Orthorhombic Hg8SSeTe6 from first principles

Hg8SSeTe6 was derived from Cd8SSeTe6 (Pmm2; itself made from Cd4SeTe3 by substitution) by replacing Cd by Hg.

How was it computed?
VASP relaxed the cell in r2SCAN, with PBE PAW potentials (S, Se, Te, Hg), a 450 eV cutoff, Gaussian smearing of 0.02 eV. A copy was also relaxed with PBE (Quantum ESPRESSO) and the machine-learned potential MACE-MPA-0+D3(BJ).

Computing times, on virtual CPUs of a shared server
Method | k-points | One run
r2SCAN (VASP) | 3×3×4 | not given
r2SCAN (GPAW) | 3×3×4 | 32 min on 8 CPUs
PBE (Quantum ESPRESSO) | 3×3×4 | not given
mBJ (VASP) | 3×3×4 | not given
HSEsol (VASP) | 2×2×2 | not given
MACE-MPA-0+D3(BJ) | n/a | under 1 s on 1 CPU
One run is the wall time to compute the 16-atom cell from scratch, at fixed geometry with those k-points, plus any analysis of its bands, orbitals and charges, which differs between methods.

The formation energy's elemental references include the S8 molecule.

Where are the atoms?
data_Hg8SSeTe6
_symmetry_space_group_name_H-M 'Pmm2'
_symmetry_Int_Tables_number 25
_cell_length_a 9.131
_cell_length_b 9.146
_cell_length_c 6.425
_cell_angle_alpha 90
_cell_angle_beta 90
_cell_angle_gamma 90
loop_
_atom_site_label
_atom_site_fract_x
_atom_site_fract_y
_atom_site_fract_z
S1 0.5 0 0.7477
Se1 0 0 0.7507
Hg1 0.2577 0 0.9678
Hg2 0 0.2402 0.5066
Hg3 0.2517 0.5 0.0133
Hg4 0.5 0.2343 0.5147
Te1 0.2519 0.2403 0.2492
Te2 0 0.5 0.7515
Te3 0.5 0.5 0.7485

What does the calculation predict?
Formation energy (eV/atom): r2SCAN gives −0.188, PBE gives −0.141, MACE-MPA-0+D3(BJ) gives −0.114
Volume per atom (Å³): r2SCAN gives 33.53, PBE gives 34.85, MACE-MPA-0+D3(BJ) gives 33.36
Bulk modulus (GPa): MACE-MPA-0+D3(BJ) gives 38

It has no band gap in r2SCAN.

What is known of its stability?
At 0 K, MACE-MPA-0+D3(BJ) finds no imaginary vibration in a supercell of 32 atoms.